Relaxed structures: Co3Cu2

A uniaxial stress strained Co3Cu2 along [100]. Positive strain is tensile. Indices refer to the conventional cell of the ordered crystal (Immm). On the cubic axes of the simpler crystal in which Co and Cu aren't told apart, [100] is of the type <110>. The atoms and the rest of the lattice relaxed, so that the only stress is the imposed one.

Co3Cu2 (Immm), -1.6% uniaxial strain along [100], spin-polarized, relaxed in LDA (VASP):
{"group": "Immm", "cell": {"a": 2.396, "b": 3.551, "c": 12.112}, "sites": [["Co", "2a", 0, 0, 0], ["Co", "4i", 0, 0, 0.2016], ["Cu", "4i", 0, 0, 0.4002]]}

Co3Cu2 (Immm), -0.8% uniaxial strain along [100], spin-polarized, relaxed in LDA (VASP):
{"group": "Immm", "cell": {"a": 2.415, "b": 3.532, "c": 12.114}, "sites": [["Co", "2a", 0, 0, 0], ["Co", "4i", 0, 0, 0.2016], ["Cu", "4i", 0, 0, 0.4002]]}

Co3Cu2 (Immm), +0.8% uniaxial strain along [100], spin-polarized, relaxed in LDA (VASP):
{"group": "Immm", "cell": {"a": 2.454, "b": 3.493, "c": 12.122}, "sites": [["Co", "2a", 0, 0, 0], ["Co", "4i", 0, 0, 0.2016], ["Cu", "4i", 0, 0, 0.4002]]}

Co3Cu2 (Immm), +1.6% uniaxial strain along [100], spin-polarized, relaxed in LDA (VASP):
{"group": "Immm", "cell": {"a": 2.474, "b": 3.473, "c": 12.129}, "sites": [["Co", "2a", 0, 0, 0], ["Co", "4i", 0, 0, 0.2016], ["Cu", "4i", 0, 0, 0.4002]]}

Co3Cu2 (Immm), +1.6% uniaxial strain along [100], other dimensions held, spin-polarized, relaxed in LDA (VASP):
{"group": "Immm", "cell": {"a": 2.474, "b": 3.513, "c": 12.117}, "sites": [["Co", "2a", 0, 0, 0], ["Co", "4i", 0, 0, 0.2014], ["Cu", "4i", 0, 0, 0.4003]]}
